Sr2Cu2SiGe5 (Amm2)

This crystal was derived from SrPdSi3 (I4mm) by replacing 83.3% of the Si by Ge in an ordered pattern, then replacing Pd by Cu.

How was it computed?
We optimised the atoms and lattice with plane-wave r2SCAN in VASP, keeping the symmetry. For comparison we relaxed it with PBEsol (VASP) and the machine-learned potential MACE-MPA-0.

Computing times, on virtual CPUs of a shared Intel Xeon server
Method | k-points | One run
r2SCAN (VASP) | 6×6×5 | not given
r2SCAN (GPAW) | 6×6×5 | 2.7 min on 8 CPUs
PBEsol (VASP) | 6×6×5 | not given
MACE-MPA-0 | n/a | under 1 s on 1 CPU
One run is the wall time to compute the 10-atom cell from scratch, at fixed geometry with those k-points, plus any analysis of its bands, orbitals and charges, which differs between methods.

The density of states is a broadened average over interpolated bands, and can be 20% or more from the value at the Fermi level itself.

Where are the atoms?
The crystal is orthorhombic (Amm2). Its primitive cell in POSCAR format:
Sr2Cu2SiGe5
1.0
-2.2254 -2.2254 -4.98
2.2254 2.2254 -4.98
4.4184 -4.4184 0
Si Ge Sr Cu
1 5 2 2
Direct
0.3957 0.3957 0
0.8989 0.8989 0.5
0.5017 0.0089 0.7544
0.0089 0.5017 0.2456
0.0089 0.5017 0.7544
0.5017 0.0089 0.2456
0.0019 0.0019 0
0.5062 0.5062 0.5
0.1435 0.1435 0.5
0.635 0.635 0

What is known of its stability?
At 0 K, MACE-MPA-0 finds no imaginary vibration in a supercell of 80 atoms.

What does the calculation predict?
Method | Formation energy (eV/atom) | Volume per atom (Å³) | Bulk modulus (GPa) | Density of states at E_F (states/eV per atom)
r2SCAN | −0.336 | 19.59 | n/a | 0.19
PBEsol | −0.379 | 19.18 | n/a | 0.21
MACE-MPA-0 | −0.316 | 20.30 | 55 | n/a

It has no band gap in r2SCAN.